Relaxed structures: Zr3B4

In Zr3B4, every B atom was replaced by C, Al or Ga. Each began in the structure of Zr3B4, and the atoms and the lattice relaxed within its symmetry.

Zr3B4 (Immm), relaxed in PBEsol (VASP):
{"group": "Immm", "cell": {"a": 3.19, "b": 3.515, "c": 14.792}, "sites": [["B", "4i", 0, 0, 0.4375], ["B", "4j", 0, 0.5, 0.1256], ["Zr", "2a", 0, 0, 0], ["Zr", "4j", 0, 0.5, 0.3172]]}

Zr3B4 (Immm), relaxed in SOGGA11 (VASP):
{"group": "Immm", "cell": {"a": 3.213, "b": 3.581, "c": 15.007}, "sites": [["B", "4i", 0, 0, 0.4377], ["B", "4j", 0, 0.5, 0.1242], ["Zr", "2a", 0, 0, 0], ["Zr", "4j", 0, 0.5, 0.3179]]}

Zr3C4 (Immm), unstable to distortion according to a learned potential, relaxed in PBEsol (VASP):
{"group": "Immm", "cell": {"a": 3.172, "b": 3.372, "c": 15.554}, "sites": [["C", "4i", 0, 0, 0.4544], ["C", "4j", 0, 0.5, 0.3181], ["Zr", "2a", 0, 0, 0], ["Zr", "4j", 0, 0.5, 0.1727]]}

Zr3C4 (Immm), unstable to distortion according to a learned potential, relaxed in SOGGA11 (VASP):
{"group": "Immm", "cell": {"a": 3.18, "b": 3.376, "c": 15.987}, "sites": [["C", "4i", 0, 0, 0.4561], ["C", "4j", 0, 0.5, 0.316], ["Zr", "2a", 0, 0, 0], ["Zr", "4j", 0, 0.5, 0.1739]]}

Zr3Al4 (Immm), relaxed in PBEsol (VASP):
{"group": "Immm", "cell": {"a": 3.255, "b": 4.317, "c": 18.513}, "sites": [["Al", "4i", 0, 0, 0.4322], ["Al", "4j", 0, 0.5, 0.3557], ["Zr", "2a", 0, 0, 0], ["Zr", "4j", 0, 0.5, 0.1989]]}

Zr3Al4 (Immm), relaxed in SOGGA11 (VASP):
{"group": "Immm", "cell": {"a": 3.322, "b": 4.365, "c": 18.753}, "sites": [["Al", "4i", 0, 0, 0.4322], ["Al", "4j", 0, 0.5, 0.3554], ["Zr", "2a", 0, 0, 0], ["Zr", "4j", 0, 0.5, 0.1984]]}

Zr3Ga4 (Immm), relaxed in PBEsol (VASP):
{"group": "Immm", "cell": {"a": 3.76, "b": 3.9, "c": 17.396}, "sites": [["Ga", "4i", 0, 0, 0.4329], ["Ga", "4j", 0, 0.5, 0.3501], ["Zr", "2a", 0, 0, 0], ["Zr", "4j", 0, 0.5, 0.1907]]}

Zr3Ga4 (Immm), relaxed in SOGGA11 (VASP):
{"group": "Immm", "cell": {"a": 3.913, "b": 3.952, "c": 17.705}, "sites": [["Ga", "4i", 0, 0, 0.4327], ["Ga", "4j", 0, 0.5, 0.3471], ["Zr", "2a", 0, 0, 0], ["Zr", "4j", 0, 0.5, 0.1885]]}

Zr3C4 (Immm), held on the lattice of Zr3B4, relaxed in r2SCAN (VASP):
{"group": "Immm", "cell": {"a": 3.211, "b": 3.554, "c": 14.888}, "sites": [["C", "4i", 0, 0, 0.4532], ["C", "4j", 0, 0.5, 0.1798], ["Zr", "2a", 0, 0, 0], ["Zr", "4j", 0, 0.5, 0.3261]]}

Zr3C4 (Immm), held on the lattice of Zr3B4, relaxed in PBEsol (VASP):
{"group": "Immm", "cell": {"a": 3.19, "b": 3.515, "c": 14.792}, "sites": [["C", "4i", 0, 0, 0.4522], ["C", "4j", 0, 0.5, 0.1777], ["Zr", "2a", 0, 0, 0], ["Zr", "4j", 0, 0.5, 0.3264]]}

Zr3C4 (Immm), held on the lattice of Zr3B4, relaxed in SOGGA11 (VASP):
{"group": "Immm", "cell": {"a": 3.213, "b": 3.581, "c": 15.009}, "sites": [["C", "4i", 0, 0, 0.4536], ["C", "4j", 0, 0.5, 0.1798], ["Zr", "2a", 0, 0, 0], ["Zr", "4j", 0, 0.5, 0.3254]]}
